Relaxed structures: CuCNS

In CuCNS, every C atom was replaced by Si or Ge. Each began in the structure of CuCNS, and the atoms and the lattice relaxed within its symmetry.

CuCNS (R3m), relaxed in r2SCAN (VASP):
{"group": "R3m", "cell": {"a": 3.786, "c": 16.38}, "sites": [["C", "3a", 0, 0, 0.8127], ["Cu", "3a", 0, 0, 0.9991], ["N", "3a", 0, 0, 0.8841], ["S", "3a", 0, 0, 0.7117]]}

CuCNS (R3m), relaxed in LDA (GPAW):
{"group": "R3m", "cell": {"a": 3.69, "c": 16.196}, "sites": [["C", "3a", 0, 0, 0.1871], ["Cu", "3a", 0, 0, 0.001], ["N", "3a", 0, 0, 0.115], ["S", "3a", 0, 0, 0.2892]]}

CuCNS (R3m), relaxed in SCAN (GPAW):
{"group": "R3m", "cell": {"a": 3.774, "c": 16.361}, "sites": [["C", "3a", 0, 0, 0.8129], ["Cu", "3a", 0, 0, 0.9995], ["N", "3a", 0, 0, 0.8839], ["S", "3a", 0, 0, 0.7114]]}

CuSiNS (R3m), unstable to distortion according to a learned potential, relaxed in PBEsol (VASP):
{"group": "R3m", "cell": {"a": 3.738, "c": 18.678}, "sites": [["Cu", "3a", 0, 0, 0.0054], ["N", "3a", 0, 0, 0.1025], ["S", "3a", 0, 0, 0.2979], ["Si", "3a", 0, 0, 0.1866]]}

CuGeNS (R3m), unstable to distortion according to a learned potential, relaxed in PBEsol (VASP) (doubtful: two programs disagree under PBEsol):
{"group": "R3m", "cell": {"a": 3.782, "c": 19.001}, "sites": [["Cu", "3a", 0, 0, 0.9959], ["Ge", "3a", 0, 0, 0.8134], ["N", "3a", 0, 0, 0.9], ["S", "3a", 0, 0, 0.6983]]}

CuGeNS (R3m), unstable to distortion according to a learned potential, relaxed in LDA (GPAW):
{"group": "R3m", "cell": {"a": 3.71, "c": 19.034}, "sites": [["Cu", "3a", 0, 0, 0.0045], ["Ge", "3a", 0, 0, 0.1865], ["N", "3a", 0, 0, 0.0991], ["S", "3a", 0, 0, 0.3022]]}

CuGeNS (R3m), unstable to distortion according to a learned potential, relaxed in SCAN (GPAW):
{"group": "R3m", "cell": {"a": 3.808, "c": 19.194}, "sites": [["Cu", "3a", 0, 0, 0.0047], ["Ge", "3a", 0, 0, 0.1865], ["N", "3a", 0, 0, 0.0999], ["S", "3a", 0, 0, 0.3012]]}
